Relaxed structures: Al2B4N5P

In Al2B4N5P, every Al atom was replaced by Ga or In. Each began in the structure of Al2B4N5P, and the atoms and the lattice relaxed within its symmetry.

Al2B4N5P (P3m1), unstable to distortion according to a learned potential, relaxed in rev-vdW-DF2 (Quantum ESPRESSO):
{"group": "P3m1", "cell": {"a": 2.666, "c": 18.389}, "sites": [["Al", "1a", 0, 0, 0.2132], ["Al", "1a", 0, 0, 0.3501], ["B", "1a", 0, 0, 0.0907], ["B", "1a", 0, 0, 0.5632], ["B", "1a", 0, 0, 0.7436], ["B", "1a", 0, 0, 0.9986], ["N", "1b", "1/3", "2/3", 0.2676], ["N", "1b", "1/3", "2/3", 0.5649], ["N", "1c", "2/3", "1/3", 0.1258], ["N", "1c", "2/3", "1/3", 0.4073], ["N", "1c", "2/3", "1/3", 0.7442], ["P", "1b", "1/3", "2/3", 0.9308]]}

Al2B4N5P (P3m1), unstable to distortion according to a learned potential, relaxed in r2SCAN+rVV10 (VASP):
{"group": "P3m1", "cell": {"a": 2.654, "c": 18.303}, "sites": [["Al", "1a", 0, 0, 0.2134], ["Al", "1a", 0, 0, 0.3496], ["B", "1a", 0, 0, 0.0916], ["B", "1a", 0, 0, 0.562], ["B", "1a", 0, 0, 0.7432], ["B", "1a", 0, 0, 0.9993], ["N", "1b", "1/3", "2/3", 0.2675], ["N", "1b", "1/3", "2/3", 0.5638], ["N", "1c", "2/3", "1/3", 0.1274], ["N", "1c", "2/3", "1/3", 0.4062], ["N", "1c", "2/3", "1/3", 0.7438], ["P", "1b", "1/3", "2/3", 0.9322]]}

In2B4N5P (P3m1), unstable to distortion according to a learned potential, relaxed in r2SCAN+rVV10 (VASP):
{"group": "P3m1", "cell": {"a": 2.732, "c": 20.877}, "sites": [["B", "1a", 0, 0, 0.0474], ["B", "1a", 0, 0, 0.5923], ["B", "1a", 0, 0, 0.7494], ["B", "1a", 0, 0, 0.9526], ["In", "1a", 0, 0, 0.2178], ["In", "1a", 0, 0, 0.3798], ["N", "1b", "1/3", "2/3", 0.3037], ["N", "1b", "1/3", "2/3", 0.5934], ["N", "1c", "2/3", "1/3", 0.0558], ["N", "1c", "2/3", "1/3", 0.4525], ["N", "1c", "2/3", "1/3", 0.75], ["P", "1b", "1/3", "2/3", 0.9053]]}

Ga2B4N5P (P3m1), held on the lattice of Al2B4N5P, relaxed in rev-vdW-DF2 (Quantum ESPRESSO):
{"group": "P3m1", "cell": {"a": 2.666, "c": 18.383}, "sites": [["B", "1a", 0, 0, 0.0815], ["B", "1a", 0, 0, 0.5728], ["B", "1a", 0, 0, 0.743], ["B", "1a", 0, 0, 0.9889], ["Ga", "1a", 0, 0, 0.2109], ["Ga", "1a", 0, 0, 0.3606], ["N", "1b", "1/3", "2/3", 0.271], ["N", "1b", "1/3", "2/3", 0.5741], ["N", "1c", "2/3", "1/3", 0.1124], ["N", "1c", "2/3", "1/3", 0.4208], ["N", "1c", "2/3", "1/3", 0.7435], ["P", "1b", "1/3", "2/3", 0.9205]]}

Ga2B4N5P (P3m1), held on the lattice of Al2B4N5P, relaxed in r2SCAN+rVV10 (VASP):
{"group": "P3m1", "cell": {"a": 2.654, "c": 18.308}, "sites": [["B", "1a", 0, 0, 0.0833], ["B", "1a", 0, 0, 0.571], ["B", "1a", 0, 0, 0.7425], ["B", "1a", 0, 0, 0.9905], ["Ga", "1a", 0, 0, 0.2113], ["Ga", "1a", 0, 0, 0.3586], ["N", "1b", "1/3", "2/3", 0.2707], ["N", "1b", "1/3", "2/3", 0.5723], ["N", "1c", "2/3", "1/3", 0.1154], ["N", "1c", "2/3", "1/3", 0.4186], ["N", "1c", "2/3", "1/3", 0.743], ["P", "1b", "1/3", "2/3", 0.9227]]}
